Crystal record: Y2Cu3Al (R-3m)

Y2Cu3Al was derived from Y2Fe3Al (R-3m) by replacing Fe by Cu.

The geometry is from r2SCAN (VASP, 500 eV cutoff) under symmetry constraints. Values from PBEsol (GPAW), the machine-learned potential PET-OMat-S and optPBE-vdW (VASP) follow a separate relaxation.

Computing times, on virtual CPUs of a shared Intel Xeon server
Method | k-points | One run
r2SCAN (VASP) | 6×6×6 | not given
r2SCAN (GPAW) | 6×6×6 | 7.2 min on 8 CPUs
PBEsol (GPAW) | 6×6×6 | 3 min on 8 CPUs
optPBE-vdW (VASP) | 6×6×6 | not given
PET-OMat-S | n/a | under 1 s on 1 CPU
One run is the wall time to compute the 12-atom cell from scratch, at fixed geometry with those k-points, plus any analysis of its bands, orbitals and charges, which differs between methods.

optPBE-vdW is a nonlocal van der Waals functional whose exchange was fitted to molecular dimers. The density of states is a broadened average over interpolated bands, and can be 20% or more from the value at the Fermi level itself.

data_Y2Cu3Al
_symmetry_space_group_name_H-M 'R-3m'
_symmetry_Int_Tables_number 166
_cell_length_a 5.379
_cell_length_b 5.379
_cell_length_c 12.628
_cell_angle_alpha 90
_cell_angle_beta 90
_cell_angle_gamma 120
loop_
_atom_site_label
_atom_site_fract_x
_atom_site_fract_y
_atom_site_fract_z
Al1 0 0 0
Cu1 0 0.5 0.5
Y1 0 0 0.3738

At 0 K, PET-OMat-S finds it unstable, with imaginary vibration at the zone centre (down to 49i cm⁻¹).

Method | Formation energy (eV/atom) | Volume per atom (Å³) | Bulk modulus (GPa) | Density of states within 0.4 eV of E_F (states/eV per atom)
r2SCAN | −0.310 | 17.58 | n/a | 0.55
PBEsol | −0.308 | 17.13 | n/a | 0.63
PET-OMat-S | −0.307 | 17.77 | 76 | n/a
optPBE-vdW | −0.321 | 18.06 | n/a | 0.66

It has no band gap in r2SCAN, and the states at the Fermi level are mainly Y d and Cu d.